Computed properties of CsK3I2Br2 (I4/mmm)

This crystal was modelled from Cs2ClBr (P4/mmm; itself made from CsCl by substitution) by replacing 75% of the Cs by Rb in an ordered pattern, then replacing Cl by I, then replacing Rb by K.

The geometry is from PBE (VASP, 450 eV cutoff) under symmetry constraints. Single-point runs followed with the hybrid PBE0@PBE (GPAW). Values from the machine-learned potential PET-OMat-S+D3(BJ) follow a separate relaxation.

Computing times, on virtual CPUs of a shared server
Method | k-points | One run
PBE (VASP) | 4×4×4 | not given
MS2 (GPAW) | 4×4×4 | 7.4 min on 2 CPUs
PBE0@PBE (GPAW) | 2×2×2 | 78 s on 2 CPUs
PET-OMat-S+D3(BJ) | n/a | under 1 s on 1 CPU
One run is the wall time to compute the 8-atom cell from scratch, at fixed geometry with those k-points, plus any analysis of its bands, orbitals and charges, which differs between methods.

Spin-orbit coupling is left out of the properties listed below, though the crystal holds I. The formation energy's elemental references include the Br2 molecule and the I2 molecule.

Property | Method and value
Band gap (eV) | PBE gives 3.79, PBE0@PBE gives 5.49
Formation energy (eV/atom) | PBE gives −1.686, PET-OMat-S+D3(BJ) gives −1.838
Volume per atom (Å³) | PBE gives 46.69, PET-OMat-S+D3(BJ) gives 43.83
Bulk modulus (GPa) | PBE gives 11, PET-OMat-S+D3(BJ) gives 13
Harmonic-mean electron mass (m_e) | PBE gives 0.385
Mean electronic permittivity | PBE gives 2.61

In PBE the gap is direct in this ordered cell; the valence edge is mainly I p; the conduction edge is mainly K s, I s and Br s.

At 0 K, PBE finds no imaginary vibration at the zone centre.

data_CsK3I2Br2
_symmetry_space_group_name_H-M 'I4/mmm'
_symmetry_Int_Tables_number 139
_cell_length_a 7.277
_cell_length_b 7.277
_cell_length_c 14.108
_cell_angle_alpha 90
_cell_angle_beta 90
_cell_angle_gamma 90
loop_
_atom_site_label
_atom_site_fract_x
_atom_site_fract_y
_atom_site_fract_z
I1 0 0.5 0
Br1 0 0 0.262
K1 0 0.5 0.25
K2 0 0 0.5
Cs1 0 0 0

Cs has 2 Br at 3.70 and 4 I at 3.64 Å.